Relaxed structures: TmAl2

In TmAl2, every Tm atom was replaced by Sc or Y. Each began in the structure of TmAl2, and the atoms and the lattice relaxed within its symmetry.

ScAl2 (Fd-3m), held on the lattice of TmAl2, relaxed in PBEsol (VASP):
{"group": "Fd-3m", "origin": 2, "cell": {"a": 7.781}, "sites": [["Al", "16c", 0, 0, 0], ["Sc", "8b", 0.125, 0.125, 0.625]]}
